Relaxed structures: ScZr4

One point defect at a time was put into ScZr4: Sc-on-Zr antisite; Zr interstitial; H interstitial. The perfect cell has 30 atoms. Its lattice was held, and the atoms relaxed.

A neutral Sc-on-Zr antisite in ScZr4 (C2/m), 30-atom cell, relaxed in r2SCAN:
30
Lattice="-3.6043 3.6039 -6.7594 3.6043 -3.6039 -6.7594 -7.208 -7.2074 0" pbc="T T T"
Zr -6.486 -5.055 -11.271
Sc -3.607 -3.6 -11.268
Zr -0.722 -2.155 -11.252
Sc -7.198 -7.208 -9.013
Zr -4.331 -5.764 -9.013
Zr -8.606 -4.315 -9.013
Zr -1.46 -4.314 -9.013
Zr -5.783 -2.889 -9.013
Zr 1.421 -2.862 -9.013
Zr -2.875 -1.445 -9.013
Sc -3.6 -10.804 -6.755
Zr -5.046 -7.929 -6.76
Zr -2.166 -6.481 -6.758
Zr -6.486 -5.055 -6.754
Sc -3.607 -3.6 -6.757
Zr -7.928 -2.163 -6.771
Zr -0.722 -2.155 -6.773
Zr 0.706 -5.035 -6.748
Zr -5.043 -0.741 -6.729
Zr -2.147 0.707 -6.743
Sc -7.204 -7.2 -4.511
Zr -4.324 -5.767 -4.495
Zr -8.651 -4.325 -4.505
Zr -1.439 -4.344 -4.536
Zr -5.77 -2.877 -4.508
Zr 1.457 -2.897 -4.523
Zr -2.898 -1.431 -4.518
Zr -6.476 -5.028 -2.253
Sc -3.623 -3.61 -2.253
Sc -0.715 -2.181 -2.253

A neutral Sc-on-Zr antisite in ScZr4 (C2/m), 30-atom cell, relaxed in PBEsol:
30
Lattice="-3.5441 3.5431 -6.6537 3.5441 -3.5431 -6.6537 -7.0874 -7.0854 0" pbc="T T T"
Zr -6.38 -4.97 -11.096
Sc -3.548 -3.539 -11.092
Zr -0.709 -2.118 -11.081
Sc -7.079 -7.084 -8.872
Zr -4.254 -5.667 -8.872
Zr -8.471 -4.242 -8.872
Zr -1.433 -4.245 -8.872
Zr -5.676 -2.837 -8.872
Zr 1.402 -2.825 -8.872
Zr -2.833 -1.415 -8.872
Zr -4.961 -7.792 -6.652
Zr -2.126 -6.376 -6.654
Zr 0.693 -4.954 -6.651
Sc -3.548 -3.539 -6.651
Zr -7.792 -2.125 -6.66
Zr -0.709 -2.118 -6.662
Zr -6.38 -4.97 -6.647
Zr -4.962 -0.718 -6.63
Zr -2.114 0.697 -6.641
Zr -1.418 -4.261 -4.459
Sc -7.085 -7.082 -4.436
Zr -4.247 -5.668 -4.429
Zr -8.506 -4.249 -4.437
Zr -5.67 -2.833 -4.435
Zr 1.431 -2.846 -4.448
Zr -2.851 -1.411 -4.438
Zr -6.376 -4.951 -2.218
Sc -3.556 -3.548 -2.218
Sc -0.701 -2.14 -2.218
Sc -7.085 -7.082 0.001

A neutral Zr interstitial in ScZr4 (C2/m), 30-atom cell, relaxed in r2SCAN:
31
Lattice="-3.6043 3.6039 -6.7594 3.6043 -3.6039 -6.7594 -7.208 -7.2074 0" pbc="T T T"
Zr -6.515 -4.915 -11.266
Sc -3.671 -3.733 -11.266
Zr -1.076 -2.144 -11.266
Sc 0.188 -0.208 -9.175
Zr -1.213 -4.269 -9.091
Zr -2.912 -1.441 -9.073
Zr -4.325 -5.693 -8.962
Zr -8.458 -4.369 -9.006
Zr -5.752 -2.914 -8.931
Zr 1.507 -2.927 -8.533
Zr -2.097 0.677 -7.239
Zr -4.854 -7.973 -6.766
Zr -2.148 -6.518 -6.841
Sc -3.539 -3.662 -6.843
Zr -7.929 -2.089 -6.809
Zr -6.531 -5.197 -6.698
Zr 0.692 -5.045 -6.699
Zr -4.818 -0.665 -6.681
Zr -0.731 -2.018 -6.59
Sc -3.416 3.396 -6.597
Zr -6.655 -7.326 -4.506
Zr -4.156 -5.608 -4.506
Zr -1.354 -4.475 -4.506
Zr -8.38 -3.949 -4.506
Zr 1.501 -2.921 -4.506
Zr -5.689 -2.841 -4.506
Zr -2.941 -1.889 -4.506
Sc -2.047 0.687 -4.506
Zr -0.731 -2.018 -2.423
Zr -6.531 -5.197 -2.314
Sc -3.539 -3.662 -2.169

A neutral Zr interstitial in ScZr4 (C2/m), 30-atom cell, relaxed in PBEsol:
31
Lattice="-3.5441 3.5431 -6.6537 3.5441 -3.5431 -6.6537 -7.0874 -7.0854 0" pbc="T T T"
Zr -6.411 -4.824 -11.089
Sc -3.62 -3.68 -11.089
Zr -1.053 -2.137 -11.089
Sc 0.179 -0.201 -9.019
Zr -8.313 -4.296 -8.862
Zr -1.225 -4.202 -8.909
Zr -2.866 -1.435 -8.937
Zr -4.23 -5.594 -8.803
Zr -5.651 -2.859 -8.771
Zr 1.482 -2.892 -8.406
Zr -2.062 0.651 -7.119
Zr -2.107 -6.402 -6.754
Zr -4.769 -7.839 -6.664
Sc -3.491 -3.586 -6.722
Zr -7.774 -2.051 -6.722
Zr -6.42 -5.088 -6.576
Zr 0.678 -4.978 -6.588
Zr -4.769 -0.659 -6.617
Zr -0.724 -2.008 -6.483
Sc -3.365 3.342 -6.506
Zr -6.528 -7.211 -4.436
Zr -4.068 -5.509 -4.436
Zr -1.32 -4.394 -4.436
Zr -8.271 -3.855 -4.436
Zr 1.516 -2.88 -4.436
Zr -5.603 -2.794 -4.436
Zr -2.904 -1.828 -4.436
Sc -1.987 0.695 -4.436
Zr -0.724 -2.008 -2.389
Zr -6.42 -5.088 -2.296
Sc -3.491 -3.586 -2.149

A neutral H interstitial in ScZr4 (C2/m), 30-atom cell, relaxed in r2SCAN:
31
Lattice="-3.6043 3.6039 -6.7594 3.6043 -3.6039 -6.7594 -7.208 -7.2074 0" pbc="T T T"
Zr -6.477 -5.059 -11.266
Sc -3.607 -3.603 -11.266
Zr -0.724 -2.166 -11.266
Sc -7.202 -7.21 -9.009
Zr -4.321 -5.769 -9.015
Zr -8.647 -4.328 -8.998
Zr -1.444 -4.324 -9.008
Zr -5.762 -2.88 -9.008
Zr 1.435 -2.883 -9.02
Zr -2.89 -1.444 -9.02
Zr -5.043 -7.932 -6.774
Zr -2.158 -6.483 -6.763
Zr -6.495 -5.038 -6.752
Zr 0.714 -5.048 -6.752
Sc -10.807 -3.606 -6.762
Sc -3.605 -3.599 -6.758
Zr -7.926 -2.165 -6.757
Zr -0.726 -2.158 -6.758
Zr -5.048 -0.72 -6.764
Zr -2.17 0.721 -6.752
H -5.012 -7.941 -4.506
Zr -4.318 -5.744 -4.506
Zr -8.652 -4.325 -4.506
Zr -1.445 -4.323 -4.506
Zr -5.77 -2.879 -4.506
Zr 1.442 -2.902 -4.506
Zr -2.885 -1.441 -4.506
Sc -0.008 0.002 -4.506
Zr -6.495 -5.038 -2.261
Sc -3.605 -3.599 -2.254
Zr -0.726 -2.158 -2.255

A neutral H interstitial in ScZr4 (C2/m), 30-atom cell, relaxed in PBEsol:
31
Lattice="-3.5441 3.5431 -6.6537 3.5441 -3.5431 -6.6537 -7.0874 -7.0854 0" pbc="T T T"
Zr -6.359 -4.977 -11.089
Sc -3.543 -3.54 -11.089
Zr -0.705 -2.127 -11.089
Sc -7.084 -7.087 -8.87
Zr -4.246 -5.669 -8.873
Zr -1.419 -4.248 -8.868
Zr -5.666 -2.833 -8.869
Zr 1.412 -2.836 -8.877
Zr -2.843 -1.424 -8.878
Zr -8.504 -4.251 -8.845
Zr -4.96 -7.794 -6.68
Zr -2.122 -6.376 -6.656
Sc -10.629 -3.544 -6.655
Sc -3.545 -3.537 -6.653
Zr -7.79 -2.125 -6.652
Zr -0.71 -2.122 -6.654
Zr -4.963 -0.705 -6.657
Zr -6.389 -4.956 -6.645
Zr 0.701 -4.967 -6.647
Zr -2.132 0.707 -6.649
H -4.929 -7.805 -4.436
Zr -4.24 -5.64 -4.436
Zr -8.511 -4.251 -4.436
Zr -1.42 -4.247 -4.436
Zr 1.413 -2.861 -4.436
Zr -5.677 -2.832 -4.436
Zr -2.842 -1.421 -4.436
Sc -0.015 0.003 -4.436
Zr -6.389 -4.956 -2.226
Sc -3.545 -3.537 -2.218
Zr -0.71 -2.122 -2.217
